Relaxed structures: Cd2HgS3

One point defect at a time was put into Cd2HgS3: S vacancy (site 2 of 6); S vacancy (site 6 of 6); Cd vacancy (site 1 of 4). The perfect cell has 36 atoms. Its lattice was held, and the atoms relaxed.

Cd2HgS3 (P3m1), relaxed in PBEsol (Quantum ESPRESSO):
{"group": "P3m1", "cell": {"a": 4.143, "c": 20.217}, "sites": [["Cd", "1a", 0, 0, 0.1672], ["Cd", "1a", 0, 0, 0.4988], ["Cd", "1b", "1/3", "2/3", 0.0016], ["Cd", "1b", "1/3", "2/3", 0.333], ["Hg", "1a", 0, 0, 0.8339], ["Hg", "1b", "1/3", "2/3", 0.6653], ["S", "1a", 0, 0, 0.042], ["S", "1a", 0, 0, 0.3734], ["S", "1a", 0, 0, 0.7078], ["S", "1b", "1/3", "2/3", 0.2077], ["S", "1b", "1/3", "2/3", 0.5391], ["S", "1b", "1/3", "2/3", 0.8762]]}

A neutral S vacancy (site 2 of 6) in Cd2HgS3 (P3m1), 36-atom cell, relaxed in PBEsol (Quantum ESPRESSO):
35
Lattice="6.2139 -3.5876 0 -6.2139 -3.5876 0 0 0 -20.2169" pbc="T T T"
Cd -2.214 -5.887 -20.168
Cd -0.145 -2.304 -20.177
Cd 1.838 -5.834 -19.822
S 4.119 -2.557 -17.656
S 0.156 -2.29 -17.667
Hg 0.486 -6.782 -17.174
Hg 1.964 -4.293 -17.188
Hg -1.575 -3.857 -16.772
S 2.155 -3.699 -14.567
S -6.077 -3.614 -14.547
S -2.049 -3.605 -14.315
Hg 4.237 -2.501 -13.66
Hg 0.139 -2.432 -13.652
Hg 2.008 -5.935 -13.392
S 0.052 -2.403 -11.042
S 4.174 -2.434 -11.045
S -4.115 -2.409 -10.885
Cd -1.993 -3.636 -10.175
Cd 2.104 -3.563 -10.104
Cd -0.008 -0.042 -10.108
S -2.077 -3.583 -7.604
S 6.173 -3.581 -7.552
S 2.047 -3.552 -7.548
Cd 2.059 -5.971 -6.763
Cd -2.097 -5.946 -6.669
Cd -0.041 -2.382 -6.669
S 2.004 -5.935 -4.205
S -2.149 -5.907 -4.111
S -0.097 -2.351 -4.11
Cd -0.052 -7.108 -3.304
Cd 1.993 -3.567 -3.308
Cd -2.19 -3.514 -3.213
S -0.094 -7.06 -0.752
S 1.934 -3.55 -0.758
S -2.309 -3.444 -0.643

A neutral S vacancy (site 6 of 6) in Cd2HgS3 (P3m1), 36-atom cell, relaxed in PBEsol (Quantum ESPRESSO):
{"group": "P31m", "cell": {"a": 7.175, "c": 20.217}, "sites": [["Cd", "1a", 0, 0, 0.2981], ["Cd", "1a", 0, 0, 0.9993], ["Cd", "2b", "1/3", "2/3", 0.0122], ["Cd", "2b", "1/3", "2/3", 0.3332], ["Cd", "3c", 0, 0.2959, 0.1778], ["Cd", "3c", 0, 0.3246, 0.4921], ["Hg", "1a", 0, 0, 0.6694], ["Hg", "2b", "1/3", "2/3", 0.6596], ["Hg", "3c", 0, 0.3411, 0.8356], ["S", "1a", 0, 0, 0.5408], ["S", "1a", 0, 0, 0.8749], ["S", "2b", "1/3", "2/3", 0.207], ["S", "2b", "1/3", "2/3", 0.5327], ["S", "2b", "1/3", "2/3", 0.8841], ["S", "3c", 0, 0.3154, 0.3653], ["S", "3c", 0, 0.3233, 0.051], ["S", "3c", 0, 0.3383, 0.7084]]}

A neutral Cd vacancy (site 1 of 4) in Cd2HgS3 (P3m1), 36-atom cell, spin-polarized, relaxed in PBEsol (Quantum ESPRESSO):
{"group": "P31m", "cell": {"a": 7.175, "c": 20.217}, "sites": [["Cd", "1a", 0, 0, 0.331], ["Cd", "2b", "1/3", "2/3", 0.0049], ["Cd", "2b", "1/3", "2/3", 0.3298], ["Cd", "3c", 0, 0.3318, 0.1605], ["Cd", "3c", 0, 0.3348, 0.4983], ["Hg", "1a", 0, 0, 0.6653], ["Hg", "2b", "1/3", "2/3", 0.668], ["Hg", "3c", 0, 0.318, 0.8396], ["S", "1a", 0, 0, 0.2063], ["S", "1a", 0, 0, 0.5394], ["S", "1a", 0, 0, 0.8877], ["S", "2b", "1/3", "2/3", 0.2049], ["S", "2b", "1/3", "2/3", 0.5412], ["S", "2b", "1/3", "2/3", 0.8754], ["S", "3c", 0, 0.3247, 0.0373], ["S", "3c", 0, 0.3318, 0.7105], ["S", "3c", 0, 0.3341, 0.3731]]}
